Relaxed structures: Ru2Ge3

Hydrostatic pressure was applied to Ru2Ge3. The atoms and the lattice relaxed at each pressure.

Ru2Ge3 (P-4c2), relaxed in HSE06:
{"group": "P-4c2", "cell": {"a": 5.707, "c": 9.228}, "sites": [["Ge", "4e", 0.3264, 0.3264, 0.25], ["Ge", "8j", 0.1511, 0.2816, 0.9148], ["Ru", "2a", 0, 0, 0.25], ["Ru", "2d", 0.5, 0.5, 0], ["Ru", "4i", 0, 0.5, 0.1231]]}

Ru2Ge3 (P-4c2), at 3 GPa, relaxed in HSE06:
{"group": "P-4c2", "cell": {"a": 5.681, "c": 9.171}, "sites": [["Ge", "4e", 0.327, 0.327, 0.25], ["Ge", "8j", 0.1501, 0.2824, 0.9146], ["Ru", "2a", 0, 0, 0.25], ["Ru", "2d", 0.5, 0.5, 0], ["Ru", "4i", 0, 0.5, 0.124]]}

Ru2Ge3 (P-4c2), at 3 GPa, relaxed in PBEsol:
{"group": "P-4c2", "cell": {"a": 5.685, "c": 9.168}, "sites": [["Ge", "4e", 0.3279, 0.3279, 0.25], ["Ge", "8j", 0.1494, 0.2834, 0.9145], ["Ru", "2a", 0, 0, 0.25], ["Ru", "2d", 0.5, 0.5, 0], ["Ru", "4i", 0, 0.5, 0.1255]]}

Ru2Ge3 (P-4c2), at 3 GPa, relaxed in r2SCAN:
{"group": "P-4c2", "cell": {"a": 5.709, "c": 9.213}, "sites": [["Ge", "4e", 0.3272, 0.3272, 0.25], ["Ge", "8j", 0.1506, 0.2833, 0.914], ["Ru", "2a", 0, 0, 0.25], ["Ru", "2d", 0.5, 0.5, 0], ["Ru", "4i", 0, 0.5, 0.1242]]}

Ru2Ge3 (P-4c2), at 6 GPa, relaxed in HSE06:
{"group": "P-4c2", "cell": {"a": 5.657, "c": 9.12}, "sites": [["Ge", "4e", 0.3276, 0.3276, 0.25], ["Ge", "8j", 0.1494, 0.2831, 0.9145], ["Ru", "2a", 0, 0, 0.25], ["Ru", "2d", 0.5, 0.5, 0], ["Ru", "4i", 0, 0.5, 0.1246]]}

Ru2Ge3 (P-4c2), at 6 GPa, relaxed in PBEsol:
{"group": "P-4c2", "cell": {"a": 5.66, "c": 9.115}, "sites": [["Ge", "4e", 0.3285, 0.3285, 0.25], ["Ge", "8j", 0.1487, 0.284, 0.9144], ["Ru", "2a", 0, 0, 0.25], ["Ru", "2d", 0.5, 0.5, 0], ["Ru", "4i", 0, 0.5, 0.1261]]}

Ru2Ge3 (P-4c2), at 6 GPa, relaxed in r2SCAN:
{"group": "P-4c2", "cell": {"a": 5.683, "c": 9.158}, "sites": [["Ge", "4e", 0.3278, 0.3278, 0.25], ["Ge", "8j", 0.1497, 0.2841, 0.9138], ["Ru", "2a", 0, 0, 0.25], ["Ru", "2d", 0.5, 0.5, 0], ["Ru", "4i", 0, 0.5, 0.125]]}

Ru2Ge3 (P-4c2), at 12 GPa, relaxed in HSE06:
{"group": "P-4c2", "cell": {"a": 5.612, "c": 9.029}, "sites": [["Ge", "4e", 0.3286, 0.3286, 0.25], ["Ge", "8j", 0.1479, 0.2842, 0.9142], ["Ru", "2a", 0, 0, 0.25], ["Ru", "2d", 0.5, 0.5, 0], ["Ru", "4i", 0, 0.5, 0.1259]]}

Ru2Ge3 (P-4c2), at 12 GPa, relaxed in PBEsol:
{"group": "P-4c2", "cell": {"a": 5.614, "c": 9.025}, "sites": [["Ge", "4e", 0.3295, 0.3295, 0.25], ["Ge", "8j", 0.1473, 0.285, 0.9142], ["Ru", "2a", 0, 0, 0.25], ["Ru", "2d", 0.5, 0.5, 0], ["Ru", "4i", 0, 0.5, 0.1272]]}

Ru2Ge3 (P-4c2), at 12 GPa, relaxed in r2SCAN:
{"group": "P-4c2", "cell": {"a": 5.637, "c": 9.062}, "sites": [["Ge", "4e", 0.3289, 0.3289, 0.25], ["Ge", "8j", 0.1482, 0.2853, 0.9136], ["Ru", "2a", 0, 0, 0.25], ["Ru", "2d", 0.5, 0.5, 0], ["Ru", "4i", 0, 0.5, 0.1262]]}
